Relaxed structures: CdGeAs2

In CdGeAs2, a fraction x of the Cd atoms was replaced by Sn. Every composition used one cell of 8 atoms with 2 of these sites, and the atoms and the lattice relaxed.

CdGeAs2 (I-42d), relaxed in AM05 (VASP):
{"group": "I-42d", "cell": {"a": 5.96, "c": 11.348}, "sites": [["As", "8d", 0.2241, 0.75, 0.625], ["Cd", "4a", 0, 0, 0], ["Ge", "4b", 0, 0, 0.5]]}

CdGeAs2 (I-42d), relaxed in HSE03 (our DFT code):
{"group": "I-42d", "cell": {"a": 5.993, "c": 11.335}, "sites": [["As", "8d", 0.2209, 0.75, 0.625], ["Cd", "4a", 0, 0, 0], ["Ge", "4b", 0, 0, 0.5]]}

CdSnGe2As4 (I-4), unstable to distortion according to a learned potential, relaxed in vdW-DF3-opt1 (Quantum ESPRESSO):
{"group": "I-4", "cell": {"a": 6.241, "c": 11.016}, "sites": [["As", "8g", 0.2241, 0.75, 0.6242], ["Cd", "2a", 0, 0, 0], ["Ge", "2b", 0, 0, 0.5], ["Ge", "2d", 0, 0.5, 0.75], ["Sn", "2c", 0, 0.5, 0.25]]}

CdSnGe2As4 (I-4), unstable to distortion according to a learned potential, relaxed in AM05 (VASP):
{"group": "I-4", "cell": {"a": 6.207, "c": 11.123}, "sites": [["As", "8g", 0.2236, 0.7504, 0.6244], ["Cd", "2a", 0, 0, 0], ["Ge", "2b", 0, 0, 0.5], ["Ge", "2d", 0, 0.5, 0.75], ["Sn", "2c", 0, 0.5, 0.25]]}

CdSnGe2As4 (I-4), unstable to distortion according to a learned potential, relaxed in r2SCAN (our DFT code):
{"group": "I-4", "cell": {"a": 6.26, "c": 10.923}, "sites": [["As", "8g", 0.2214, 0.7517, 0.6249], ["Cd", "2a", 0, 0, 0], ["Ge", "2b", 0, 0, 0.5], ["Ge", "2d", 0, 0.5, 0.75], ["Sn", "2c", 0, 0.5, 0.25]]}

CdSnGe2As4 (I-4), unstable to distortion according to a learned potential, relaxed in HSE03 (our DFT code):
{"group": "I-4", "cell": {"a": 6.246, "c": 11.085}, "sites": [["As", "8g", 0.2216, 0.7529, 0.625], ["Cd", "2a", 0, 0, 0], ["Ge", "2b", 0, 0, 0.5], ["Ge", "2d", 0, 0.5, 0.75], ["Sn", "2c", 0, 0.5, 0.25]]}

CdSnGe2As4 (I-4), unstable to distortion according to a learned potential, relaxed in HSE06 (our DFT code):
{"group": "I-4", "cell": {"a": 6.252, "c": 10.994}, "sites": [["As", "8g", 0.2211, 0.7534, 0.6251], ["Cd", "2a", 0, 0, 0], ["Ge", "2b", 0, 0, 0.5], ["Ge", "2d", 0, 0.5, 0.75], ["Sn", "2c", 0, 0.5, 0.25]]}

CdSnGe2As4 (I-4), unstable to distortion according to a learned potential, relaxed in LDA (CP2K):
{"group": "I-4", "cell": {"a": 6.17, "c": 10.753}, "sites": [["As", "8g", 0.2252, 0.7507, 0.6248], ["Cd", "2a", 0, 0, 0], ["Ge", "2b", 0, 0, 0.5], ["Ge", "2d", 0, 0.5, 0.75], ["Sn", "2c", 0, 0.5, 0.25]]}

SnGeAs2 (I-42d), unstable to distortion according to a learned potential, relaxed in vdW-DF3-opt1 (Quantum ESPRESSO):
{"group": "I-42d", "cell": {"a": 6.946, "c": 8.152}, "sites": [["As", "8d", 0.2059, 0.75, 0.625], ["Ge", "4b", 0, 0, 0.5], ["Sn", "4a", 0, 0, 0]]}

SnGeAs2 (I-42d), unstable to distortion according to a learned potential, relaxed in AM05 (VASP):
{"group": "I-42d", "cell": {"a": 6.901, "c": 8.127}, "sites": [["As", "8d", 0.2064, 0.75, 0.625], ["Ge", "4b", 0, 0, 0.5], ["Sn", "4a", 0, 0, 0]]}

SnGeAs2 (I-42d), unstable to distortion according to a learned potential, relaxed in LDA (CP2K):
{"group": "I-42d", "cell": {"a": 6.823, "c": 8.06}, "sites": [["As", "8d", 0.2087, 0.75, 0.625], ["Ge", "4b", 0, 0, 0.5], ["Sn", "4a", 0, 0, 0]]}
